Computed properties of AsI5 (I4/m)

AsI5 was built from AsCl5 (I4/m; itself made from BiF5 by substitution) by replacing Cl by I.

Method
The geometry is from rev-vdW-DF2 (VASP, 520 eV cutoff) under symmetry constraints.

Computing times, on virtual CPUs of a shared server
Method | k-points | One run
rev-vdW-DF2 (VASP) | 9×9×9 | 4.9 min on 2 CPUs
One run is the wall time to compute the 6-atom cell from scratch, at fixed geometry with those k-points, plus any analysis of its bands, orbitals and charges, which differs between methods.

A machine-learned potential finds that this structure, once disturbed, distorts and gains at least 140 meV per atom. The density of states is a broadened average over interpolated bands, and can be 20% or more from the value at the Fermi level itself. The formation energy's elemental references include the I2 molecule.

Structure
The crystal is tetragonal (I4/m). Its primitive cell in POSCAR format:
AsI5
1.0
-4.2698 4.2698 2.909
4.2698 -4.2698 2.909
4.2698 4.2698 -2.909
I As
5 1
Direct
0.6869 0.8914 0.5783
0.5 0.5 0
0.3131 0.1086 0.4217
0.8914 0.3131 0.2044
0.1086 0.6869 0.7956
0 0 0

Properties
Formation energy (eV/atom): rev-vdW-DF2 gives −0.288
Volume per atom (Å³): rev-vdW-DF2 gives 35.36
Density of states at E_F (states/eV per atom): rev-vdW-DF2 gives 1.53

It has no band gap in rev-vdW-DF2, and the states at the Fermi level are mainly I p.